Relaxed structures: NiGeO3

Films of NiGeO3 with (11-20) faces were cut to different thicknesses. Each has the bulk's composition, and bare surfaces. Indices refer to the conventional cell of the ordered crystal (R-3). The in-plane lattice was held at the bulk's, and all atoms relaxed.

The (11-20) surface of NiGeO3 (R-3), 4.9 Å film, spin-polarized, relaxed in HSE06:
20
Lattice="7.294 -0.0374 0 -0.6317 5.3485 0 0 0 17.4003" pbc="T T F"
O 5.096 2.854 6.545
O 2.728 0.737 6.718
O 0.144 4.478 6.837
Ni 2.121 4.207 7.405
Ge 1.131 0.814 7.54
Ni 4.464 1.309 7.496
Ge 5.787 4.077 7.527
O 6.608 0.68 7.93
O 3.926 4.558 8.193
O 1.498 2.518 8.259
O 1.833 0.137 9.141
O 6.068 3.409 9.207
O 4.017 1.938 9.47
Ni 6.162 1.309 9.904
Ge 2.201 1.842 9.86
Ge 4.207 3.889 9.873
Ni 0.578 3.797 9.995
O 2.555 3.526 10.563
O 0.603 1.919 10.683
O 4.897 5.112 10.855

The (11-20) surface of NiGeO3 (R-3), 4.9 Å film, spin-polarized, relaxed in PBEsol:
20
Lattice="7.2818 0 0 -0.6033 5.324 0 0 0 17.4003" pbc="T T F"
O 5.131 2.782 6.549
O 2.765 0.757 6.739
O 0.135 4.492 6.772
Ge 1.099 0.847 7.524
Ni 4.459 1.307 7.515
Ge 5.777 4.074 7.514
Ni 2.102 4.254 7.476
O 6.566 0.747 7.992
O 3.933 4.559 8.176
O 1.506 2.558 8.282
O 1.834 0.104 9.119
O 6.085 3.427 9.224
O 4.055 1.915 9.408
Ni 6.162 1.355 9.885
Ge 2.24 1.815 9.876
Ni 0.634 3.732 9.925
Ge 4.241 3.912 9.886
O 2.601 3.494 10.629
O 0.575 1.905 10.661
O 4.887 5.204 10.851

The (11-20) surface of NiGeO3 (R-3), 4.9 Å film, spin-polarized, relaxed in r2SCAN:
20
Lattice="7.2918 -0.0259 0 -0.623 5.3421 0 0 0 17.4003" pbc="T T F"
O 5.101 2.838 6.538
O 2.73 0.772 6.721
O 0.137 4.491 6.816
Ni 2.108 4.246 7.449
Ge 1.111 0.843 7.526
Ni 4.471 1.309 7.507
Ge 5.78 4.078 7.516
O 6.589 0.716 7.948
O 3.928 4.561 8.196
O 1.492 2.544 8.291
O 1.842 0.114 9.109
O 6.075 3.413 9.204
O 4.037 1.916 9.453
Ni 6.155 1.324 9.893
Ge 2.223 1.815 9.875
Ge 4.223 3.896 9.885
Ni 0.603 3.755 9.951
O 2.575 3.509 10.585
O 0.604 1.886 10.679
O 4.902 5.136 10.862

The (11-20) surface of NiGeO3 (R-3), 7.4 Å film, spin-polarized, relaxed in HSE06:
30
Lattice="7.294 -0.0374 0 -0.6317 5.3485 0 0 0 19.8659" pbc="T T F"
O 5.102 3.03 6.438
O 2.694 0.766 6.685
O 0.147 4.515 6.861
Ni 4.336 1.529 7.256
Ni 2.107 4.228 7.541
Ge 5.754 4.21 7.507
Ge 1.125 0.854 7.558
O 6.588 0.759 7.885
O 3.936 4.495 8.299
O 1.521 2.474 8.411
O 1.846 0.053 9.088
O 4.057 1.904 9.231
O 6.108 3.514 9.172
Ni 6.041 1.531 9.773
Ge 4.301 3.703 9.899
Ge 2.361 1.608 9.967
Ni 0.621 3.78 10.093
O 2.605 3.407 10.635
O 0.554 1.797 10.694
O 4.817 5.258 10.777
O 5.141 2.837 11.455
O 2.727 0.816 11.567
O 0.075 4.552 11.981
Ni 4.555 1.084 12.325
Ge 5.538 4.457 12.308
Ge 0.908 1.102 12.359
Ni 2.327 3.782 12.61
O 6.516 0.796 13.005
O 3.968 4.545 13.181
O 1.56 2.281 13.428

The (11-20) surface of NiGeO3 (R-3), 7.4 Å film, spin-polarized, relaxed in PBEsol:
30
Lattice="7.2818 0 0 -0.6033 5.324 0 0 0 19.8659" pbc="T T F"
O 5.148 3.038 6.429
O 2.671 0.809 6.659
O 0.157 4.518 6.823
Ni 4.148 1.751 7.174
Ge 5.749 4.274 7.529
Ge 1.085 0.886 7.559
Ni 2.125 4.262 7.576
O 6.562 0.825 7.954
O 3.939 4.5 8.297
O 1.522 2.527 8.425
O 1.852 0.043 9.074
O 4.07 1.91 9.18
O 6.135 3.536 9.188
Ni 6.02 1.569 9.784
Ge 4.306 3.71 9.904
Ge 2.373 1.614 9.962
Ni 0.659 3.755 10.082
O 0.543 1.788 10.678
O 2.608 3.414 10.686
O 4.826 5.281 10.792
O 5.156 2.797 11.441
O 2.74 0.824 11.568
O 0.117 4.499 11.912
Ge 0.93 1.05 12.336
Ni 4.554 1.062 12.29
Ge 5.593 4.438 12.307
Ni 2.53 3.573 12.692
O 6.521 0.806 13.043
O 4.008 4.515 13.207
O 1.53 2.286 13.437

The (11-20) surface of NiGeO3 (R-3), 7.4 Å film, spin-polarized, relaxed in r2SCAN:
30
Lattice="7.2918 -0.0259 0 -0.623 5.3421 0 0 0 19.8659" pbc="T T F"
O 5.098 2.972 6.459
O 2.719 0.769 6.698
O 0.144 4.517 6.832
Ni 4.409 1.43 7.322
Ge 1.12 0.868 7.54
Ni 2.106 4.231 7.539
Ge 5.754 4.19 7.488
O 6.567 0.776 7.894
O 3.932 4.521 8.29
O 1.515 2.489 8.413
O 1.837 0.048 9.079
O 4.065 1.9 9.242
O 6.111 3.521 9.171
Ni 6.044 1.547 9.796
Ge 4.306 3.716 9.896
Ge 2.363 1.6 9.97
Ni 0.625 3.769 10.07
O 2.603 3.416 10.624
O 0.557 1.795 10.695
O 4.831 5.268 10.787
O 5.154 2.827 11.453
O 2.737 0.795 11.576
O 0.102 4.54 11.972
Ni 4.563 1.086 12.327
Ge 5.549 4.448 12.326
Ge 0.915 1.126 12.378
Ni 2.26 3.886 12.544
O 6.525 0.799 13.034
O 3.95 4.547 13.168
O 1.571 2.344 13.407

The (11-20) surface of NiGeO3 (R-3), 9.9 Å film, spin-polarized, relaxed in HSE06:
40
Lattice="7.294 -0.0374 0 -0.6317 5.3485 0 0 0 22.3315" pbc="T T F"
O 5.073 3.054 6.431
O 2.696 0.782 6.687
O 0.146 4.519 6.87
Ni 4.342 1.542 7.273
Ni 2.132 4.25 7.54
Ge 5.742 4.217 7.509
Ge 1.122 0.858 7.558
O 6.589 0.76 7.906
O 3.95 4.515 8.327
O 1.514 2.491 8.409
O 1.864 0.074 9.082
O 4.058 1.896 9.24
O 6.097 3.486 9.156
Ni 6.024 1.491 9.844
Ge 4.328 3.715 9.93
Ge 2.368 1.633 9.961
Ni 0.616 3.741 9.966
O 2.611 3.427 10.597
O 0.573 1.786 10.729
O 4.84 5.203 10.9
O 5.153 2.764 11.431
O 2.759 0.87 11.602
O 0.089 4.577 11.734
Ge 0.963 1.022 12.37
Ni 2.084 4.263 12.365
Ge 5.666 4.252 12.402
Ni 4.602 1.128 12.488
O 6.567 0.723 13.092
O 1.467 2.582 13.249
O 3.896 4.481 13.176
O 1.817 0.165 13.923
O 6.043 3.452 14.004
O 4.036 1.858 14.426
Ge 2.209 1.797 14.773
Ge 4.251 3.75 14.823
Ni 0.568 3.754 14.791
Ni 6.284 1.076 15.059
O 2.553 3.485 15.461
O 0.635 1.873 15.645
O 4.921 4.913 15.901

The (11-20) surface of NiGeO3 (R-3), 9.9 Å film, spin-polarized, relaxed in PBEsol:
40
Lattice="7.2818 0 0 -0.6033 5.324 0 0 0 22.3315" pbc="T T F"
O 5.123 3.051 6.425
O 2.678 0.808 6.661
O 0.151 4.523 6.824
Ni 4.152 1.751 7.193
Ge 5.736 4.279 7.527
Ge 1.083 0.887 7.556
Ni 2.15 4.279 7.572
O 6.567 0.821 7.98
O 3.952 4.519 8.322
O 1.52 2.535 8.413
O 1.868 0.065 9.068
O 4.074 1.907 9.193
O 6.123 3.508 9.168
Ni 6.009 1.536 9.833
Ge 4.333 3.734 9.937
Ge 2.384 1.637 9.963
Ni 0.643 3.731 9.954
O 2.606 3.441 10.621
O 0.561 1.79 10.712
O 4.858 5.242 10.907
O 5.159 2.744 11.425
O 2.778 0.872 11.619
O 0.13 4.545 11.711
Ge 0.955 1.025 12.369
Ni 2.093 4.255 12.378
Ge 5.685 4.252 12.395
Ni 4.612 1.126 12.499
O 6.547 0.755 13.138
O 3.894 4.478 13.163
O 1.472 2.597 13.263
O 1.82 0.127 13.919
O 6.065 3.467 14.01
O 4.054 1.841 14.351
Ge 2.256 1.775 14.776
Ni 0.586 3.707 14.759
Ge 4.282 3.707 14.804
Ni 6.469 0.911 15.138
O 2.585 3.463 15.507
O 0.661 1.854 15.671
O 4.894 4.935 15.906

The (11-20) surface of NiGeO3 (R-3), 9.9 Å film, spin-polarized, relaxed in r2SCAN:
40
Lattice="7.2918 -0.0259 0 -0.623 5.3421 0 0 0 22.3315" pbc="T T F"
O 5.075 2.983 6.455
O 2.722 0.778 6.697
O 0.143 4.516 6.84
Ni 4.418 1.431 7.336
Ge 1.117 0.867 7.538
Ni 2.127 4.248 7.535
Ge 5.744 4.19 7.489
O 6.569 0.774 7.912
O 3.945 4.536 8.311
O 1.511 2.501 8.407
O 1.854 0.068 9.073
O 4.067 1.894 9.249
O 6.102 3.494 9.158
Ni 6.029 1.507 9.857
Ge 4.328 3.728 9.924
Ge 2.367 1.632 9.956
Ni 0.621 3.74 9.963
O 2.61 3.436 10.599
O 0.572 1.79 10.729
O 4.844 5.215 10.9
O 5.159 2.76 11.431
O 2.763 0.869 11.602
O 0.101 4.565 11.733
Ge 0.967 1.026 12.376
Ge 5.675 4.246 12.407
Ni 2.09 4.26 12.368
Ni 4.597 1.126 12.475
O 6.559 0.738 13.083
O 3.901 4.48 13.174
O 1.481 2.59 13.259
O 1.823 0.157 13.924
O 6.058 3.439 14.021
O 4.057 1.858 14.42
Ge 2.217 1.791 14.794
Ni 0.584 3.752 14.796
Ge 4.26 3.784 14.842
Ni 6.208 1.201 14.996
O 2.569 3.484 15.492
O 0.613 1.88 15.634
O 4.928 4.992 15.876
